Crystal record: Ni2As (Immm)

The starting structure is a calculated one from the Alexandria database (agm003195836).

Method
The geometry is from PBEsol (our DFT code, 420 eV cutoff) under symmetry constraints. Values from LDA (GPAW) follow a separate relaxation.

Computing times, on virtual CPUs of a shared AMD EPYC server
Method | k-points | One run
PBEsol (our DFT code) | 14×14×14 | 41 s on 1 CPU
LDA (GPAW) | 14×14×14 | not given
HSE06 (our DFT code) | 11×11×11 | 42 s on 4 CPUs
HSEsol (our DFT code) | 11×11×11 | 36 s on 4 CPUs
One run is the wall time to compute the 3-atom cell from scratch, at fixed geometry with those k-points, plus any analysis of its bands, orbitals and charges, which differs between methods.

PBEsol: This metal's shear constants change too much with the k-mesh or smearing to give. The properties listed below are for a state with no moment on Ni. The plasma energy is the unscreened one, from the bands' slopes on the Fermi surface, which was sampled on a fine grid of its own, and not on the k-mesh. It is not the plasmon's energy, which is shifted by transitions between bands. Among metals that have been measured, Drude fits to optical data mostly come within 10% of such values for simple and noble metals. They are up to about 40% lower for transition metals and their compounds, and lower still for strongly correlated ones. The mean over directions is a root mean square. The resistivity is only the part that phonons cause in a perfect, ordered crystal, by the Boltzmann equation with harmonic phonons and no thermal expansion. In tests, half of 74 compounds measured 1.1 to 2 times r2SCAN's value, or 1.2 to 2.1 times PBEsol's, in part from their defects. A quarter measured more, carbides often several times as much, and a few about a third less than was computed. The mean over directions is the inverse of the mean conductivity, and is near a polycrystal's value.

Structure
The crystal is orthorhombic (Immm). Its primitive cell in extended XYZ format, in Å:
3
Lattice="-1.5441 1.9243 3.1875 1.5441 -1.9243 3.1875 1.5441 1.9243 -3.1875" pbc="T T T"
Ni 0 0 1.835
Ni 0 0 4.54
As 1.544 0 0

Properties
Method | Formation energy (eV/atom) | Volume per atom (Å³) | Resistivity from phonons at 300 K (mean over directions), in μΩ cm | Drude plasma energy (mean over directions), in eV
PBEsol | −0.228 | 12.63 | 12.2 | 5.67
LDA | −0.233 | 12.32 | n/a | n/a

It has no band gap in PBEsol, and the states at the Fermi level are mainly Ni d. It has none in HSE06 or HSEsol either. SOGGA11 in the program VASP has no result, as it relaxes the parent to another structure. r2SCAN in the program VASP has no result, as it relaxes the parent to another structure.

Stability
At 0 K, PBEsol finds no imaginary vibration in a supercell of 375 atoms.